Relaxed structures: FeCoNi

One point defect at a time was put into FeCoNi: Fe vacancy; Co-on-Fe antisite; Ni-on-Fe antisite. The perfect cell has 27 atoms. Its lattice was held, and the atoms relaxed.

FeCoNi (P3m1), spin-polarized, relaxed in PBE:
{"group": "P3m1", "cell": {"a": 2.501, "c": 6.204}, "sites": [["Co", "1b", "1/3", "2/3", 0.3307], ["Fe", "1c", "2/3", "1/3", 0.6685], ["Ni", "1a", 0, 0, 0.0008]]}

A neutral Fe vacancy in FeCoNi (P3m1), 27-atom cell, spin-polarized, relaxed in PBE:
{"group": "R3m", "cell": {"a": 7.502, "c": 18.612}, "sites": [["Co", "9b", 0.2207, 0.1104, 0.1115], ["Co", "9b", 0.2215, 0.443, 0.1123], ["Co", "9b", 0.2218, 0.4436, 0.444], ["Fe", "3a", 0, 0, 0.3344], ["Fe", "3a", 0, 0, 0.6645], ["Fe", "18c", 0.008, 0.3408, 0.6663], ["Ni", "9b", 0.1092, 0.5546, 0.2216], ["Ni", "9b", 0.1106, 0.5553, 0.8903], ["Ni", "9b", 0.1109, 0.2218, 0.8884]]}

A neutral Co-on-Fe antisite in FeCoNi (P3m1), 27-atom cell, spin-polarized, relaxed in PBE:
{"group": "R3m", "cell": {"a": 7.502, "c": 18.612}, "sites": [["Co", "3a", 0, 0, 0.9998], ["Co", "9b", 0.2215, 0.1108, 0.1113], ["Co", "9b", 0.2218, 0.1109, 0.4455], ["Co", "9b", 0.222, 0.4441, 0.4452], ["Fe", "3a", 0, 0, 0.3329], ["Fe", "3a", 0, 0, 0.6658], ["Fe", "18c", 0.0001, 0.3318, 0.9996], ["Ni", "9b", 0.1108, 0.2216, 0.8886], ["Ni", "9b", 0.1109, 0.5555, 0.8887], ["Ni", "9b", 0.111, 0.5555, 0.2219]]}

A neutral Ni-on-Fe antisite in FeCoNi (P3m1), 27-atom cell, spin-polarized, relaxed in PBE:
{"group": "R3m", "cell": {"a": 7.502, "c": 18.612}, "sites": [["Co", "9b", 0.2217, 0.1109, 0.4454], ["Co", "9b", 0.2221, 0.4442, 0.4451], ["Co", "9b", 0.2221, 0.4443, 0.7777], ["Fe", "3a", 0, 0, 0.3331], ["Fe", "3a", 0, 0, 0.6654], ["Fe", "18c", 0.0016, 0.3348, 0.6664], ["Ni", "3a", 0, 0, 0.0012], ["Ni", "9b", 0.1106, 0.5553, 0.2218], ["Ni", "9b", 0.1109, 0.5555, 0.8889], ["Ni", "9b", 0.111, 0.5555, 0.5553]]}
